Orthorhombic BaSnO2 from first principles

This crystal was derived from PbSnO2 (Cmc21; itself made from SnO by substitution) by replacing Pb by Cd, then replacing Cd by Ba.

rVV10: plane-wave DFT (our DFT code), gave the structure
HSE06@PBE: hybrid DFT (GPAW), at the rVV10 geometry
LAK: meta-GGA DFT (VASP), at the rVV10 geometry

Computing times, on virtual CPUs of a shared Intel Xeon (Granite Rapids) server
Method | k-points | One run
rVV10 (our DFT code) | 7×7×3 | 33 s on 1 CPU
LAK (VASP) | 7×7×3 | not given
HSE06@PBE (GPAW) | 4×4×1 | not given
One run is the wall time to compute the 8-atom cell from scratch, at fixed geometry with those k-points, plus any analysis of its bands, orbitals and charges, which differs between methods.

An atom moved by 1.1 Å as the cell relaxed, so its bonds may not be those that it was built with. A machine-learned potential finds that this structure, once disturbed, distorts and gains at least 97 meV per atom. The geometry comes from the rVV10 functional, which tends to make lattice constants too large, by up to about 3%.

The crystal is orthorhombic (Cmc21). Its primitive cell in POSCAR format:
BaSnO2
1.0
2.6192 -2.727 0
2.6192 2.727 0
0 0 11.0391
O Sn Ba
4 2 2
Direct
0.457 0.543 0.9634
0.543 0.457 0.4634
0.8854 0.1146 0.7788
0.1146 0.8854 0.2788
0.4932 0.5068 0.775
0.5068 0.4932 0.275
0.9638 0.0362 0.0243
0.0362 0.9638 0.5243

At 0 K, rVV10 finds it unstable, with imaginary vibration at the zone centre (down to 116i cm⁻¹).

Property | Method and value
Band gap (eV) | rVV10 gives 1.36, HSE06@PBE gives 2.02, LAK gives 1.74
Formation energy (eV/atom) | rVV10 gives −2.110
Volume per atom (Å³) | rVV10 gives 19.71
Harmonic-mean electron mass (m_e) | rVV10 gives 0.513, LAK gives 0.718
Harmonic-mean hole mass (m_e) | rVV10 gives 0.59, LAK gives 0.59

In rVV10 the gap is direct; the valence edge is mainly O p and Sn s; the conduction edge is mainly Sn p. LDA in the program VASP disagrees on the volume per atom, giving 18.14 Å³.